Relaxed structures: Sr2TiRuO6

Biaxial strain was applied to Sr2TiRuO6 in the (110) plane. Positive strain is tensile. Indices refer to the conventional cell of the ordered crystal (I4/m). On the cubic axes of the simpler crystal in which Ti and Ru aren't told apart, (110) is of the type {100}. The atoms and the rest of the lattice relaxed, so that the only stress is the imposed one.

Sr2TiRuO6 (I4/m), -1% biaxial strain in the (110) plane, relaxed in PBE (Quantum ESPRESSO):
{"group": "C2/m", "cell": {"a": 7.799, "b": 7.809, "c": 5.56, "beta": 134.51}, "sites": [["O", "4g", 0, 0.2516, 0], ["O", "4i", 0.2373, 0.5, 0.978], ["O", "4i", 0.2401, 0, 0.502], ["Ru", "2a", 0, 0, 0], ["Sr", "4h", 0, 0.2503, 0.5], ["Ti", "2b", 0, 0.5, 0]]}

Sr2TiRuO6 (I4/m), -2% biaxial strain in the (110) plane, relaxed in PBE (Quantum ESPRESSO):
{"group": "C2/m", "cell": {"a": 7.72, "b": 7.73, "c": 5.553, "beta": 134.01}, "sites": [["O", "4g", 0, 0.2518, 0], ["O", "4i", 0.2416, 0.5, 0.987], ["O", "4i", 0.2441, 0, 0.501], ["Ru", "2a", 0, 0, 0], ["Sr", "4h", 0, 0.2503, 0.5], ["Ti", "2b", 0, 0.5, 0]]}

Sr2TiRuO6 (I4/m), -3% biaxial strain in the (110) plane, relaxed in PBE (Quantum ESPRESSO):
{"group": "C2/m", "cell": {"a": 7.641, "b": 7.652, "c": 5.548, "beta": 133.5}, "sites": [["O", "4g", 0, 0.252, 0], ["O", "4i", 0.2444, 0.5, 0.9929], ["O", "4i", 0.2466, 0, 0.4999], ["Ru", "2a", 0, 0, 0], ["Sr", "4h", 0, 0.2503, 0.5], ["Ti", "2b", 0, 0.5, 0]]}

Sr2TiRuO6 (I4/m), -3% biaxial strain in the (110) plane, other dimensions held, relaxed in PBE (Quantum ESPRESSO):
{"group": "C2/m", "cell": {"a": 7.641, "b": 7.652, "c": 5.487, "beta": 134.13}, "sites": [["O", "4g", 0, 0.2519, 0], ["O", "4i", 0.2355, 0.5, 0.4985], ["O", "4i", 0.2377, 0, 0.9717], ["Ru", "2a", 0, 0, 0], ["Sr", "4h", 0, 0.2493, 0.5], ["Ti", "2b", 0, 0.5, 0]]}
